Trigonal La2Pt3PdSn2 from first principles

The starting structure is a calculated one from the Open Quantum Materials Database.

We optimised the atoms and lattice with plane-wave r2SCAN in our DFT code, keeping the symmetry. We then ran the hybrid HSE06 (our DFT code) on the result. For comparison we relaxed it with PBEsol (our DFT code) and the machine-learned potential MACE-MPA-0.

Computing times, on virtual CPUs of a shared AMD EPYC server
Method | k-points | One run
r2SCAN (our DFT code) | 9×9×4 | 75 s on 1 CPU
r2SCAN (VASP) | 9×9×4 | not given
PBEsol (our DFT code) | 9×9×4 | 57 s on 1 CPU
r2SCAN+SOC (our DFT code) | 9×9×4 | 80 s on 2 CPUs
rMS-RPBEl (VASP) | 9×9×4 | not given
HSE06 (our DFT code) | 9×9×4 | 67 s on 8 CPUs
MACE-MPA-0 | n/a | under 1 s on 1 CPU
One run is the wall time to compute the 8-atom cell from scratch, at fixed geometry with those k-points, plus any analysis of its bands, orbitals and charges, which differs between methods.

HSE06 tends to make a metal's bands too wide and its moments too large, so a GGA is often nearer to measurement. The density of states is a broadened average over interpolated bands, and can be 20% or more from the value at the Fermi level itself.

{"space_group": "P3m1 (No. 156)", "abc_angstrom": [4.615, 4.615, 9.615], "angles": [90, 90, 120], "sites": [["Pd", "1a", 0, 0, 0.3287], ["Sn", "1c", 0.6667, 0.3333, 0.7519], ["Sn", "1c", 0.6667, 0.3333, 0.2475], ["La", "1a", 0, 0, 0.0005], ["La", "1b", 0.3333, 0.6667, 0.5038], ["Pt", "1a", 0, 0, 0.6691], ["Pt", "1b", 0.3333, 0.6667, 0.8278], ["Pt", "1b", 0.3333, 0.6667, 0.1811]]}

Formation energy (eV/atom): r2SCAN gives −0.991, PBEsol gives −0.920, MACE-MPA-0 gives −0.964
Volume per atom (Å³): r2SCAN gives 22.17, PBEsol gives 21.41, MACE-MPA-0 gives 22.91
Bulk modulus (GPa): PBEsol gives 114, MACE-MPA-0 gives 90
Density of states at E_F (states/eV per atom): r2SCAN gives 0.53, HSE06 gives 0.44, PBEsol gives 0.55
Highest phonon at Γ (cm⁻¹): PBEsol gives 169, MACE-MPA-0 gives 157

It has no band gap in r2SCAN. It has none in HSE06 either.

At 0 K, PBEsol finds no imaginary vibration at the zone centre.